Relaxed structures: MgTe

Superlattices of MgTe and CdTe were built with (0001) interfaces. Each has n planes of Mg and then n of Cd, and n was varied. Each stands free: its atoms and lattice relaxed, so the two kinds of layer share one in-plane lattice. The two pure crystals are given unstrained, in the same structure.

MgTe (P63/mmc), relaxed in r2SCAN (our DFT code):
{"group": "P6_3/mmc", "cell": {"a": 4.208, "c": 6.865}, "sites": [["Mg", "2a", 0, 0, 0], ["Te", "2c", "1/3", "2/3", 0.25]]}

MgTe (P63/mmc), relaxed in LDA (our DFT code):
{"group": "P6_3/mmc", "cell": {"a": 4.137, "c": 6.743}, "sites": [["Mg", "2a", 0, 0, 0], ["Te", "2c", "1/3", "2/3", 0.25]]}

MgTe (P63/mmc), relaxed in SG4 (VASP):
{"group": "P6_3/mmc", "cell": {"a": 4.166, "c": 6.791}, "sites": [["Mg", "2a", 0, 0, 0], ["Te", "2c", "1/3", "2/3", 0.25]]}

MgTe (P63/mmc), relaxed in MS2 (GPAW):
{"group": "P6_3/mmc", "cell": {"a": 4.196, "c": 6.804}, "sites": [["Mg", "2a", 0, 0, 0], ["Te", "2c", "1/3", "2/3", 0.25]]}

MgCdTe2 (P-3m1), 1 + 1 superlattice, relaxed in r2SCAN (our DFT code):
{"group": "P-3m1", "cell": {"a": 4.273, "c": 6.944}, "sites": [["Cd", "1a", 0, 0, 0], ["Mg", "1b", 0, 0, 0.5], ["Te", "2d", "1/3", "2/3", 0.7433]]}

MgCdTe2 (P-3m1), 1 + 1 superlattice, relaxed in PBEsol (VASP):
{"group": "P-3m1", "cell": {"a": 4.238, "c": 6.856}, "sites": [["Cd", "1a", 0, 0, 0], ["Mg", "1b", 0, 0, 0.5], ["Te", "2d", "1/3", "2/3", 0.7445]]}

MgCdTe2 (P-3m1), 1 + 1 superlattice, relaxed in LDA (our DFT code):
{"group": "P-3m1", "cell": {"a": 4.19, "c": 6.783}, "sites": [["Cd", "1a", 0, 0, 0], ["Mg", "1b", 0, 0, 0.5], ["Te", "2d", "1/3", "2/3", 0.7452]]}

MgCdTe2 (P-3m1), 1 + 1 superlattice, relaxed in SG4 (VASP):
{"group": "P-3m1", "cell": {"a": 4.223, "c": 6.843}, "sites": [["Cd", "1a", 0, 0, 0], ["Mg", "1b", 0, 0, 0.5], ["Te", "2d", "1/3", "2/3", 0.7441]]}

MgCdTe2 (P-3m1), 1 + 1 superlattice, relaxed in MS2 (GPAW):
{"group": "P-3m1", "cell": {"a": 4.241, "c": 6.858}, "sites": [["Cd", "1a", 0, 0, 0], ["Mg", "1b", 0, 0, 0.5], ["Te", "2d", "1/3", "2/3", 0.7447]]}

MgCdTe2 (P-3m1), 1 + 1 superlattice, relaxed in HSE06 (our DFT code):
{"group": "P-3m1", "cell": {"a": 4.266, "c": 6.918}, "sites": [["Cd", "1a", 0, 0, 0], ["Mg", "1b", 0, 0, 0.5], ["Te", "2d", "1/3", "2/3", 0.743]]}

MgCdTe2 (P-6m2), 2 + 2 superlattice, relaxed in r2SCAN (our DFT code):
{"group": "P-6m2", "cell": {"a": 4.267, "c": 13.927}, "sites": [["Cd", "2g", 0, 0, 0.1277], ["Mg", "2g", 0, 0, 0.3772], ["Te", "1e", "2/3", "1/3", 0], ["Te", "1f", "2/3", "1/3", 0.5], ["Te", "2h", "1/3", "2/3", 0.2562]]}

MgCdTe2 (P-6m2), 2 + 2 superlattice, relaxed in PBEsol (VASP):
{"group": "P-6m2", "cell": {"a": 4.225, "c": 13.791}, "sites": [["Cd", "2g", 0, 0, 0.1277], ["Mg", "2g", 0, 0, 0.3769], ["Te", "1e", "2/3", "1/3", 0], ["Te", "1f", "2/3", "1/3", 0.5], ["Te", "2h", "1/3", "2/3", 0.2553]]}

MgCdTe2 (P-6m2), 2 + 2 superlattice, relaxed in LDA (our DFT code):
{"group": "P-6m2", "cell": {"a": 4.177, "c": 13.638}, "sites": [["Cd", "2g", 0, 0, 0.1275], ["Mg", "2g", 0, 0, 0.3767], ["Te", "1e", "2/3", "1/3", 0], ["Te", "1f", "2/3", "1/3", 0.5], ["Te", "2h", "1/3", "2/3", 0.2546]]}

MgCdTe2 (P-6m2), 2 + 2 superlattice, relaxed in SG4 (VASP):
{"group": "P-6m2", "cell": {"a": 4.211, "c": 13.76}, "sites": [["Cd", "2g", 0, 0, 0.1278], ["Mg", "2g", 0, 0, 0.377], ["Te", "1e", "2/3", "1/3", 0], ["Te", "1f", "2/3", "1/3", 0.5], ["Te", "2h", "1/3", "2/3", 0.2556]]}

MgCdTe2 (P-6m2), 2 + 2 superlattice, relaxed in HSE06 (our DFT code):
{"group": "P-6m2", "cell": {"a": 4.26, "c": 13.874}, "sites": [["Cd", "2g", 0, 0, 0.1279], ["Mg", "2g", 0, 0, 0.3773], ["Te", "1e", "2/3", "1/3", 0], ["Te", "1f", "2/3", "1/3", 0.5], ["Te", "2h", "1/3", "2/3", 0.2565]]}

MgCdTe2 (P-3m1), 3 + 3 superlattice, relaxed in r2SCAN (our DFT code):
{"group": "P-3m1", "cell": {"a": 4.262, "c": 20.928}, "sites": [["Cd", "1a", 0, 0, 0], ["Cd", "2c", 0, 0, 0.1705], ["Mg", "1b", 0, 0, 0.5], ["Mg", "2c", 0, 0, 0.3367], ["Te", "2d", "1/3", "2/3", 0.0853], ["Te", "2d", "1/3", "2/3", 0.4185], ["Te", "2d", "1/3", "2/3", 0.7439]]}

MgCdTe2 (P-3m1), 3 + 3 superlattice, relaxed in PBEsol (VASP):
{"group": "P-3m1", "cell": {"a": 4.221, "c": 20.715}, "sites": [["Cd", "1a", 0, 0, 0], ["Cd", "2c", 0, 0, 0.1703], ["Mg", "1b", 0, 0, 0.5], ["Mg", "2c", 0, 0, 0.3363], ["Te", "2d", "1/3", "2/3", 0.0851], ["Te", "2d", "1/3", "2/3", 0.4183], ["Te", "2d", "1/3", "2/3", 0.7447]]}

MgCdTe2 (P-3m1), 3 + 3 superlattice, relaxed in LDA (our DFT code):
{"group": "P-3m1", "cell": {"a": 4.171, "c": 20.503}, "sites": [["Cd", "1a", 0, 0, 0], ["Cd", "2c", 0, 0, 0.1702], ["Mg", "1b", 0, 0, 0.5], ["Mg", "2c", 0, 0, 0.3362], ["Te", "2d", "1/3", "2/3", 0.085], ["Te", "2d", "1/3", "2/3", 0.4182], ["Te", "2d", "1/3", "2/3", 0.7452]]}

MgCdTe2 (P-3m1), 3 + 3 superlattice, relaxed in SG4 (VASP):
{"group": "P-3m1", "cell": {"a": 4.207, "c": 20.664}, "sites": [["Cd", "1a", 0, 0, 0], ["Cd", "2c", 0, 0, 0.1705], ["Mg", "1b", 0, 0, 0.5], ["Mg", "2c", 0, 0, 0.3365], ["Te", "2d", "1/3", "2/3", 0.0852], ["Te", "2d", "1/3", "2/3", 0.4184], ["Te", "2d", "1/3", "2/3", 0.7445]]}

MgCdTe2 (P-3m1), 3 + 3 superlattice, relaxed in HSE06 (our DFT code):
{"group": "P-3m1", "cell": {"a": 4.258, "c": 20.83}, "sites": [["Cd", "1a", 0, 0, 0], ["Cd", "2c", 0, 0, 0.1706], ["Mg", "1b", 0, 0, 0.5], ["Mg", "2c", 0, 0, 0.3369], ["Te", "2d", "1/3", "2/3", 0.0854], ["Te", "2d", "1/3", "2/3", 0.4186], ["Te", "2d", "1/3", "2/3", 0.7437]]}

MgCdTe2 (P-6m2), 4 + 4 superlattice, relaxed in r2SCAN (our DFT code):
{"group": "P-6m2", "cell": {"a": 4.259, "c": 27.925}, "sites": [["Cd", "2g", 0, 0, 0.0641], ["Cd", "2g", 0, 0, 0.1919], ["Mg", "2g", 0, 0, 0.3165], ["Mg", "2g", 0, 0, 0.4389], ["Te", "1c", "1/3", "2/3", 0], ["Te", "1d", "1/3", "2/3", 0.5], ["Te", "2h", "1/3", "2/3", 0.2561], ["Te", "2i", "2/3", "1/3", 0.128], ["Te", "2i", "2/3", "1/3", 0.3779]]}

MgCdTe2 (P-6m2), 4 + 4 superlattice, relaxed in PBEsol (VASP):
{"group": "P-6m2", "cell": {"a": 4.215, "c": 27.676}, "sites": [["Cd", "2g", 0, 0, 0.0641], ["Cd", "2g", 0, 0, 0.1918], ["Mg", "2g", 0, 0, 0.3162], ["Mg", "2g", 0, 0, 0.4388], ["Te", "1c", "1/3", "2/3", 0], ["Te", "1d", "1/3", "2/3", 0.5], ["Te", "2h", "1/3", "2/3", 0.2555], ["Te", "2i", "2/3", "1/3", 0.1278], ["Te", "2i", "2/3", "1/3", 0.3776]]}

MgCdTe2 (P-6m2), 4 + 4 superlattice, relaxed in LDA (our DFT code):
{"group": "P-6m2", "cell": {"a": 4.164, "c": 27.41}, "sites": [["Cd", "2g", 0, 0, 0.064], ["Cd", "2g", 0, 0, 0.1917], ["Mg", "2g", 0, 0, 0.3161], ["Mg", "2g", 0, 0, 0.4388], ["Te", "1c", "1/3", "2/3", 0], ["Te", "1d", "1/3", "2/3", 0.5], ["Te", "2h", "1/3", "2/3", 0.2551], ["Te", "2i", "2/3", "1/3", 0.1277], ["Te", "2i", "2/3", "1/3", 0.3775]]}

MgCdTe2 (P-6m2), 4 + 4 superlattice, relaxed in SG4 (VASP):
{"group": "P-6m2", "cell": {"a": 4.203, "c": 27.596}, "sites": [["Cd", "2g", 0, 0, 0.0641], ["Cd", "2g", 0, 0, 0.1919], ["Mg", "2g", 0, 0, 0.3163], ["Mg", "2g", 0, 0, 0.4389], ["Te", "1c", "1/3", "2/3", 0], ["Te", "1d", "1/3", "2/3", 0.5], ["Te", "2h", "1/3", "2/3", 0.2557], ["Te", "2i", "2/3", "1/3", 0.1279], ["Te", "2i", "2/3", "1/3", 0.3777]]}

MgCdTe2 (P-6m2), 4 + 4 superlattice, relaxed in HSE06 (our DFT code):
{"group": "P-6m2", "cell": {"a": 4.255, "c": 27.806}, "sites": [["Cd", "2g", 0, 0, 0.0641], ["Cd", "2g", 0, 0, 0.1921], ["Mg", "2g", 0, 0, 0.3167], ["Mg", "2g", 0, 0, 0.439], ["Te", "1c", "1/3", "2/3", 0], ["Te", "1d", "1/3", "2/3", 0.5], ["Te", "2h", "1/3", "2/3", 0.2563], ["Te", "2i", "2/3", "1/3", 0.1281], ["Te", "2i", "2/3", "1/3", 0.3779]]}

CdTe (P63/mmc), unstable to distortion according to a learned potential, relaxed in r2SCAN (our DFT code):
{"group": "P6_3/mmc", "cell": {"a": 4.309, "c": 7.082}, "sites": [["Cd", "2a", 0, 0, 0], ["Te", "2c", "1/3", "2/3", 0.25]]}

CdTe (P63/mmc), unstable to distortion according to a learned potential, relaxed in LDA (our DFT code):
{"group": "P6_3/mmc", "cell": {"a": 4.185, "c": 6.962}, "sites": [["Cd", "2a", 0, 0, 0], ["Te", "2c", "1/3", "2/3", 0.25]]}

CdTe (P63/mmc), unstable to distortion according to a learned potential, relaxed in SG4 (VASP):
{"group": "P6_3/mmc", "cell": {"a": 4.232, "c": 7.009}, "sites": [["Cd", "2a", 0, 0, 0], ["Te", "2c", "1/3", "2/3", 0.25]]}

CdTe (P63/mmc), unstable to distortion according to a learned potential, relaxed in MS2 (GPAW):
{"group": "P6_3/mmc", "cell": {"a": 4.245, "c": 6.998}, "sites": [["Cd", "2a", 0, 0, 0], ["Te", "2c", "1/3", "2/3", 0.25]]}

CdTe (P63/mmc), unstable to distortion according to a learned potential, relaxed in HSE06 (our DFT code):
{"group": "P6_3/mmc", "cell": {"a": 4.313, "c": 7.043}, "sites": [["Cd", "2a", 0, 0, 0], ["Te", "2c", "1/3", "2/3", 0.25]]}
